Computed properties of InHHfF6 (P1)

This crystal was built from TlHSnF6 (P1) by replacing Sn by Hf, then replacing Tl by In.

Structure relaxed by PBEsol in our DFT code. Relaxed separately: the hybrid HSE06 (our DFT code).

Computing times, on virtual CPUs of a shared AMD EPYC server
Method | k-points | One run
PBEsol (our DFT code) | 6×5×5 | 66 s on 1 CPU
v2-sregTM (VASP) | 6×5×5 | not given
r2SCAN (GPAW) | 6×5×5 | not given
HSE06 (our DFT code) | 3×3×3 | 92 s on 1 CPU
One run is the wall time to compute the 9-atom cell from scratch, at fixed geometry with those k-points, plus any analysis of its bands, orbitals and charges, which differs between methods. Semilocal runs correct the energies, forces and stresses of HSE06 (our DFT code) for a coarse k-mesh, and a single run's time leaves them out.

The HSE06 k-mesh is coarse, which can put its gap about 0.05 eV off.

Property | PBEsol | HSE06
Band gap (eV) | 4.26 | 5.31
Formation energy (eV/atom) | −2.790 | −2.921
Volume per atom (Å³) | 18.31 | 20.08
Mean static permittivity | 10.2 | n/a
Bulk modulus (GPa) | n/a | 5
Harmonic-mean electron mass (m_e) | 0.780 | 0.803
Long-wavelength refractive index | 1.54 | n/a
Shear modulus (GPa) | n/a | 2
Debye temperature from elasticity (K) | n/a | 98
Highest TO phonon at Γ (cm⁻¹) | 1576 | 1700

In PBEsol the gap is indirect; the valence edge is mainly In s; the conduction edge is mainly In p. PBEsol in the program GPAW has no result, as its relaxation didn't settle in 14 steps. Local-orbital PBEsol in the program CP2K has no result, as its relaxation didn't settle in 14 steps.

At 0 K, PBEsol finds almost no stiffness against one strain, though HSE06 finds no imaginary vibration at the zone centre.

The crystal is triclinic (P1). Its primitive cell in POSCAR format:
InHHfF6
1.0
5.216 -0.5222 0.0906
-2.2936 5.7695 -0.0721
-0.0147 -0.265 5.7038
H F Hf In
1 6 1 1
Direct
0.3175 0.5258 0.3691
0.0765 0.4681 0.3243
0.3989 0.252 0.7709
0.5462 0.5742 0.4088
0.5052 0.1359 0.2752
0.9671 0.6501 0.7296
0.8295 0.1259 0.6769
0.7127 0.3489 0.5457
0.0045 0.9772 0.0201

Hf has 6 F at 1.94 to 2.14 Å; In has 4 F at 2.47 to 2.76 Å.